Computed properties of TiW2RuN2 (Imm2)

This crystal was built from TiMo2RuN2 (Imm2; itself made from Ti2N by substitution) by replacing Mo by W.

Our DFT code relaxed the cell in r2SCAN, with our DFT code's soft PAW datasets, plane waves to 500 eV, Gaussian smearing of 0.1 eV. A copy was also relaxed with the hybrid HSE06 (our DFT code).

Computing times, on virtual CPUs of a shared Intel Xeon server
Method | k-points | One run
r2SCAN (our DFT code) | 12×12×12 | 2.5 min on 2 CPUs
MS-PBEl (VASP) | 12×12×12 | not given
r2SCAN+SOC (our DFT code) | 12×12×12 | 2.4 min on 6 CPUs
HSE06 (our DFT code) | 10×10×10 | 91 s on 8 CPUs
HISS (our DFT code) | 10×10×10 | 91 s on 8 CPUs
One run is the wall time to compute the 6-atom cell from scratch, at fixed geometry with those k-points, plus any analysis of its bands, orbitals and charges, which differs between methods.

The plasma energy is the unscreened one, from the bands' slopes on the Fermi surface, which was sampled on a fine grid of its own, and not on the k-mesh. It is not the plasmon's energy, which is shifted by transitions between bands. Among metals that have been measured, Drude fits to optical data mostly come within 10% of such values for simple and noble metals. They are up to about 40% lower for transition metals and their compounds, and lower still for strongly correlated ones. The mean over directions is a root mean square. Spin-orbit coupling can matter with W: in tests on metals with 5d elements, it lowered the plasma energy by 5% typically and 17% at most. The resistivity is only the part that phonons cause in a perfect, ordered crystal, by the Boltzmann equation with harmonic phonons and no thermal expansion. In tests, half of 74 compounds measured 1.1 to 2 times r2SCAN's value, or 1.2 to 2.1 times PBEsol's, in part from their defects. A quarter measured more, carbides often several times as much, and a few about a third less than was computed. Spin-orbit coupling is left out, and can matter with W: in tests with Ta, W, Re, Ir and Pt, leaving it out put the resistivity 4 to 36% low. The mean over directions is the inverse of the mean conductivity, and is near a polycrystal's value. HSE06 tends to make a metal's bands too wide and its moments too large, so a GGA is often nearer to measurement.

data_TiW2RuN2
_symmetry_space_group_name_H-M 'Imm2'
_symmetry_Int_Tables_number 44
_cell_length_a 4.18
_cell_length_b 4.238
_cell_length_c 7.999
_cell_angle_alpha 90
_cell_angle_beta 90
_cell_angle_gamma 90
loop_
_atom_site_label
_atom_site_fract_x
_atom_site_fract_y
_atom_site_fract_z
N1 0 0.5 0.2605
N2 0 0 0.9926
Ti1 0 0 0.2499
W1 0 0 0.7325
W2 0.5 0 0.0271
Ru1 0.5 0 0.4873

Method | Formation energy (eV/atom) | Volume per atom (Å³) | Resistivity from phonons at 300 K (mean over directions), in μΩ cm | Drude plasma energy (mean over directions), in eV
r2SCAN | −0.469 | 11.81 | 66.4 | 2.56
HSE06 | −0.436 | 11.64 | n/a | n/a

It has no band gap in r2SCAN, and the states at the Fermi level are mainly Ru d and W d. It has none in HSE06 or HISS either.

At 0 K, r2SCAN finds no imaginary vibration in a supercell of 384 atoms, though the machine-learned potential SevenNet-0 finds a vibration that is very soft or unstable.